Magnetic moments of FeIr2Sn7 (Fmm2)

The starting structure is that of OsIr2Sn7 (Fmm2), with Os replaced by Fe.

VASP relaxed the atoms and the lattice in PBE, with PBE PAW potentials (Fe_pv, Sn_d, Ir), a 520 eV cutoff, Gaussian smearing of 0.1 eV and 4×4×4 k-points along the computed cell's own vectors. The spins are collinear and spin–orbit coupling is left out, so no moment has an orbital part. An atom's moment is the part within a sphere round it, so the atoms' moments needn't add up to the cell's.

Computing times, on virtual CPUs of a shared server
Method | k-points | Work | Runs | Total CPU time
PBE (VASP) | 4×4×4 | 1 cell of 20 atoms, relaxed | 3 | 3.6 h
A total includes any relaxation, mostly from another method's geometry, and further runs for band edges, spin states, other properties or references, whose cells and meshes can differ.

The PBE formation energy is against the pure elements, each relaxed by the same method, and has no fitted corrections. In a test on known compounds, such values lay typically 0.05 eV per atom from measured enthalpies, and over 0.18 in one case of ten. It doesn't show whether the crystal is stable against other compounds.

Net spin moment of the 20-atom cell: PBE gives 0.00 μB
Formation energy: PBE gives −0.163 eV/atom
Volume: PBE gives 20.95 Å³ per atom

In PBE the state given has no atom with a moment of 0.1 μB or more, and no gap or one of under 0.1 eV. Its spins started with sizes of 3 μB on Fe. The crystal was first relaxed from a start with parallel spins, and one other pattern of signs was then tried at that geometry. That ended with much the same moments as the first. An order that wasn't tried may lie lower. The relaxation kept the symmetry of the atoms and their starting spins. Any distortions of under 0.02 Å were then averaged out.

The crystal is orthorhombic, Fmm2 (No. 42), with a = 9.477 Å, b = 13.300 Å, c = 13.296 Å. These and the sites are of the conventional cell, and the computed one has 20 atoms.

Element | Site | Position | Spin moment in PBE (μB)
Fe | 8c | 0, 0.3271, 0.3269 | 0.00
Sn | 8d | 0.3426, 0, 0.3347 | 0.00
Sn | 8d | 0.1637, 0, 0.1633 | 0.00
Sn | 16e | 0.1603, 0.3356, 0.4952 | 0.00
Sn | 8c | 0, 0.1297, 0.3772 | 0.00
Sn | 8c | 0, 0.3760, 0.1310 | 0.00
Sn | 8b | 1/4, 1/4, 0.2555 | 0.00
Ir | 8d | 0.1564, 0, 0.4998 | 0.00
Ir | 8c | 0, 0.1718, 0.1713 | 0.00